Trigonal PbBi2O6 from first principles

This crystal was derived from CaBi2O6 (P-31m) by replacing Ca by Pb.

Method
The geometry is from r2SCAN (VASP, 520 eV cutoff) under symmetry constraints. Single-point runs followed with the hybrid HSE06 (VASP). Values from PBEsol (VASP) follow a separate relaxation.

Computing times, on virtual CPUs of a shared AMD EPYC server
Method | k-points | One run
r2SCAN (VASP) | 7×7×7 | 4.8 min on 1 CPU
PBEsol (VASP) | 7×7×7 | 2 min on 1 CPU
HLE17 (VASP) | 7×7×7 | 8 min on 1 CPU
LAK (VASP) | 7×7×7 | 2.6 min on 2 CPUs
M11 (VASP) | 4×4×4 | 17 min on 16 CPUs
HSE06 (VASP) | 4×4×4 | 10 min on 16 CPUs
RPA@r2SCAN (VASP) | n/a | 65 min on 16 CPUs
One run is the wall time to compute the 9-atom cell from scratch, at fixed geometry with those k-points, plus any analysis of its bands, orbitals and charges, which differs between methods. The RPA's time for a cell covers about twenty starts of its program, on the primitive cell and several k-meshes, which count as one run.

Spin-orbit coupling is left out of the properties listed below, though the crystal holds Bi and Pb.

Structure
The crystal is trigonal (P-31m). Its primitive cell in POSCAR format:
PbBi2O6
1.0
5.6232 0 0
-2.8116 4.8698 0
0 0 5.2832
O Pb Bi
6 1 2
Direct
0.3698 0 0.2804
0.6302 0 0.7196
0 0.3698 0.2804
0 0.6302 0.7196
0.6302 0.6302 0.2804
0.3698 0.3698 0.7196
0 0 0
0.3333 0.6667 0.5
0.6667 0.3333 0.5

Bi has 6 O at 2.13 Å; Pb has 6 O at 2.55 Å.

Stability
At 0 K, local-orbital WC in the program SIESTA finds no imaginary vibration at the zone centre. The RPA's numerical error is about 5 meV per atom in a crystal with a clear gap and 15 in one without, or at times three times that, so it doesn't resolve smaller differences. In RPA@r2SCAN (VASP), at the r2SCAN geometry, this crystal's formation energy from the elements is −0.975 eV/atom.

Properties
Band gap (eV): r2SCAN gives 0.70, HSE06 gives 1.23, PBEsol gives 0.39
Formation energy (eV/atom): r2SCAN gives −1.018, PBEsol gives −0.982
Volume per atom (Å³): r2SCAN gives 16.07, PBEsol gives 15.93
Bulk modulus (GPa): r2SCAN gives 87, PBEsol gives 84
Harmonic-mean electron mass (m_e): r2SCAN gives 0.388
Harmonic-mean hole mass (m_e): r2SCAN gives 0.61

In r2SCAN the gap is indirect; the valence edge is mainly O p and Pb s; the conduction edge is mainly O p and Bi s. M11 typically makes a semiconductor's gap 4.2 eV too wide. The hybrid M11 in the program VASP disagrees on the band gap, giving 5.89 eV.